Crystal record: Na2ThAg2Se4 (C2/m)

The starting structure is a calculated one from the Alexandria database (agm004559361).

HSE06: hybrid DFT, gave the structure
r2SCAN: meta-GGA DFT, relaxed for itself
r2SCAN+SOC: meta-GGA DFT, at the HSE06 geometry
SevenNet-0: machine-learned potential, relaxed for itself

Computing times, on virtual CPUs of a shared Intel Xeon server
Method | k-points | One run
HSE06 | 6×4×6 | 1.8 min on 6 CPUs
r2SCAN | 6×4×6 | 86 s on 2 CPUs
r2SCAN+SOC | 6×4×6 | 4.1 min on 2 CPUs
HISS | 3×2×3 | 2.4 min on 1 CPU
SevenNet-0 | n/a | under 1 s on 1 CPU
One run is the wall time to compute the 9-atom cell from scratch, at fixed geometry with those k-points, plus any analysis of its bands, orbitals and charges, which differs between methods.

data_Na2ThAg2Se4
_symmetry_space_group_name_H-M 'C2/m'
_symmetry_Int_Tables_number 12
_cell_length_a 15.54
_cell_length_b 4.244
_cell_length_c 7.899
_cell_angle_alpha 90
_cell_angle_beta 117.26
_cell_angle_gamma 90
loop_
_atom_site_label
_atom_site_fract_x
_atom_site_fract_y
_atom_site_fract_z
Na1 0.1487 0 0.5522
Se1 0.2115 0 0.2176
Se2 0.5079 0 0.2623
Ag1 0.321 0 0.0231
Th1 0 0 0

Th has 6 Se at 2.93 Å.

At 0 K, PBEsol in a DFT program finds no imaginary vibration at the zone centre.

Property | HSE06 | r2SCAN | r2SCAN+SOC | SevenNet-0
Band gap (eV) | 2.01 | 1.56 | 1.60 | n/a
Formation energy (eV/atom) | −1.179 | −1.204 | n/a | −1.035
Volume per atom (Å³) | 25.73 | 25.44 | n/a | 25.80
Bulk modulus (GPa) | n/a | n/a | n/a | 26
Harmonic-mean electron mass (m_e) | n/a | 0.320 | 0.292 | n/a
Harmonic-mean hole mass (m_e) | n/a | 0.59 | 0.60 | n/a

In HSE06 the gap is direct. PBEsol in a DFT program disagrees on the band gap, giving 0.97 eV.